Relaxed structures: SrS2

In SrS2, every Sr atom was replaced by Ca or Ba. Each began in the structure of SrS2, and the atoms and the lattice relaxed within its symmetry.

BaS2 (I4/mcm), held on the lattice of SrS2, relaxed in r2SCAN (VASP):
{"group": "I4/mcm", "cell": {"a": 6.129, "c": 7.685}, "sites": [["Ba", "4a", 0, 0, 0.25], ["S", "8h", 0.1192, 0.3808, 0]]}

BaS2 (I4/mcm), held on the lattice of SrS2, relaxed in PBEsol (VASP):
{"group": "I4/mcm", "cell": {"a": 6.036, "c": 7.616}, "sites": [["Ba", "4a", 0, 0, 0.25], ["S", "8h", 0.1214, 0.3786, 0]]}

BaS2 (I4/mcm), held on the lattice of SrS2, relaxed in LDA (GPAW):
{"group": "I4/mcm", "cell": {"a": 5.973, "c": 7.522}, "sites": [["Ba", "4a", 0, 0, 0.25], ["S", "8h", 0.1222, 0.3778, 0]]}

BaS2 (I4/mcm), held on the lattice of SrS2, relaxed in rMS-RPBEl (VASP):
{"group": "I4/mcm", "cell": {"a": 6.204, "c": 7.834}, "sites": [["Ba", "4a", 0, 0, 0.25], ["S", "8h", 0.1189, 0.3811, 0]]}
